MgZn2STe2 (I-4m2)

This crystal was built from MgCd2STe2 (I-4m2; itself made from CdTe by substitution) by replacing Cd by Zn.

PBE: plane-wave DFT (our DFT code), gave the structure
HSE06: hybrid DFT (our DFT code), at the PBE geometry
PET-MAD-S 1.6+D3(BJ): machine-learned potential, relaxed for itself
WC: plane-wave DFT with the Wu-Cohen GGA (GPAW), at the PBE geometry

Spin-orbit coupling is left out of the properties listed below, though the crystal holds Te. The formation energy's elemental references include the S8 molecule.

{"space_group": "I-4m2 (No. 119)", "abc_angstrom": [4.259, 4.259, 18.258], "angles": [90, 90, 90], "sites": [["Mg", "2a", 0, 0, 0], ["S", "2c", 0, 0.5, 0.25], ["Zn", "4e", 0, 0, 0.3166], ["Te", "4f", 0.5, 0, 0.097]]}

Mg has 4 Te at 2.77 Å; Zn has 2 S at 2.45 and 2 Te at 2.65 Å.

At 0 K, PBE finds no imaginary vibration at the zone centre.

Property | Method and value
Band gap (eV) | PBE gives 1.36, HSE06 gives 2.32, WC gives 1.24
Formation energy (eV/atom) | PBE gives −0.647, PET-MAD-S 1.6+D3(BJ) gives −0.820
Volume per atom (Å³) | PBE gives 27.60, PET-MAD-S 1.6+D3(BJ) gives 26.31
Mean static permittivity | PBE gives 10.7
Bulk modulus (GPa) | PBE gives 45, PET-MAD-S 1.6+D3(BJ) gives 51
Harmonic-mean electron mass (m_e) | PBE gives 0.139
Harmonic-mean hole mass (m_e) | PBE gives 0.29
Mean electronic permittivity | PBE gives 6.92

In PBE the gap is direct; the valence edge is mainly Te p; the conduction edge is mainly Zn s and Te s.

Computing times, on virtual CPUs of a shared Intel Xeon (Granite Rapids) server
Method | k-points | One run
PBE (our DFT code) | 6×6×6 | 72 s on 1 CPU
WC (GPAW) | 6×6×6 | not given
HSE06 (our DFT code) | 3×3×3 | 2.5 min on 1 CPU
PET-MAD-S 1.6+D3(BJ) | n/a | 1.1 s on 1 CPU
One run is the wall time to compute the 6-atom cell from scratch, at fixed geometry with those k-points, plus any analysis of its bands, orbitals and charges, which differs between methods.